Relaxed structures: Ni2PClBr2

A uniaxial stress strained a sheet of Ni2PClBr2 in its plane, at right angles to a shortest lattice vector. Positive strain is tensile. The atoms and the rest of the lattice relaxed, so that the only stress is the imposed one.

A sheet of Ni2PClBr2, spin-polarized, relaxed in PBEsol (VASP):
6
Lattice="0 3.4489 0 -4.6529 0 0 0 0 18.2001" pbc="T T F"
Br 0 0 6.495
Ni 0 1.724 8.169
Cl -2.326 1.724 8.452
P 0 0 9.564
Ni -2.326 0 10.07
Br -2.326 1.724 11.708

A sheet of Ni2PClBr2, -3% uniaxial strain in its plane, at right angles to a shortest lattice vector, spin-polarized, relaxed in PBEsol (VASP):
6
Lattice="0 3.4573 0 -4.5115 0 0 0 0 18.2001" pbc="T T F"
Br 0 0 6.45
Ni 0 1.729 8.126
Cl -2.256 1.729 8.478
P 0 0 9.551
Ni -2.256 0 10.107
Br -2.256 1.729 11.744

A sheet of Ni2PClBr2, -1.5% uniaxial strain in its plane, at right angles to a shortest lattice vector, spin-polarized, relaxed in PBEsol (VASP):
6
Lattice="0 3.451 0 -4.5813 0 0 0 0 18.2001" pbc="T T F"
Br 0 0 6.471
Ni 0 1.726 8.147
Cl -2.291 1.726 8.465
P 0 0 9.559
Ni -2.291 0 10.088
Br -2.291 1.726 11.727

A sheet of Ni2PClBr2, +1.5% uniaxial strain in its plane, at right angles to a shortest lattice vector, spin-polarized, relaxed in PBEsol (VASP):
6
Lattice="0 3.4476 0 -4.7208 0 0 0 0 18.2001" pbc="T T F"
Br 0 0 6.516
Ni 0 1.724 8.187
Cl -2.36 1.724 8.441
P 0 0 9.566
Ni -2.36 0 10.055
Br -2.36 1.724 11.691

A sheet of Ni2PClBr2, +3% uniaxial strain in its plane, at right angles to a shortest lattice vector, spin-polarized, relaxed in PBEsol (VASP):
6
Lattice="0 3.447 0 -4.7906 0 0 0 0 18.2001" pbc="T T F"
Br 0 0 6.537
Ni 0 1.724 8.206
Cl -2.395 1.724 8.431
P 0 0 9.568
Ni -2.395 0 10.041
Br -2.395 1.724 11.674

A sheet of Ni2PClBr2, +3% uniaxial strain in its plane, at right angles to a shortest lattice vector, other dimensions held, spin-polarized, relaxed in PBEsol (VASP):
6
Lattice="0 3.4491 0 -4.7906 0 0 0 0 18.2001" pbc="T T F"
Br 0 0 6.538
Ni 0 1.725 8.206
Cl -2.395 1.725 8.431
P 0 0 9.567
Ni -2.395 0 10.041
Br -2.395 1.725 11.673
